Crystal record: MnCoPd3Pt3 (P-4m2)

This crystal was derived from MnCoPd3Ni3 (P-4m2; itself made from Ni3Fe by substitution) by replacing Ni by Pt.

Structure relaxed by PBEsol in the program Quantum ESPRESSO. Also run on that structure: r2SCAN (VASP). Relaxed separately: the machine-learned potential SevenNet-l3i5.

Computing times, on virtual CPUs of a shared server
Method | k-points | One run
PBEsol (Quantum ESPRESSO) | 9×9×5 | 3.9 min on 8 CPUs
r2SCAN (VASP) | 9×9×5 | not given
SevenNet-l3i5 | n/a | under 1 s on 1 CPU
One run is the wall time to compute the 8-atom cell from scratch, at fixed geometry with those k-points, plus any analysis of its bands, orbitals and charges, which differs between methods.

The density of states is a broadened average over interpolated bands, and can be 20% or more from the value at the Fermi level itself. The formation energy's elemental references include antiferromagnetic fcc Mn. The spins were started parallel, and another order may lie lower.

The crystal is tetragonal (P-4m2). Its primitive cell in JSON:
{"lattice_angstrom": [[-3.8441, 0.0, 0.0], [0.0, -3.8441, 0.0], [0.0, 0.0, 7.6608]], "species": ["Mn", "Co", "Pt", "Pt", "Pt", "Pd", "Pd", "Pd"], "fractional": [[0.0, 0.0, 0.0], [0.0, 0.0, 0.5], [0.5, 0.5, 0.0], [0.5, 0.0, 0.2543], [0.0, 0.5, 0.7457], [0.0, 0.5, 0.2532], [0.5, 0.5, 0.5], [0.5, 0.0, 0.7468]]}

Formation energy (eV/atom): PBEsol gives −0.125, SevenNet-l3i5 gives −0.177
Spin moment per atom (μB): PBEsol gives 0.95, r2SCAN gives 1.01
Volume per atom (Å³): PBEsol gives 14.15, SevenNet-l3i5 gives 14.95
Bulk modulus (GPa): SevenNet-l3i5 gives 196
Density of states at E_F (states/eV per atom): PBEsol gives 1.22, r2SCAN gives 0.72

It has no band gap in PBEsol, and the states at the Fermi level are mainly Co d, Pt d and Pd d.

At 0 K, SevenNet-l3i5 finds no imaginary vibration in a supercell of 32 atoms.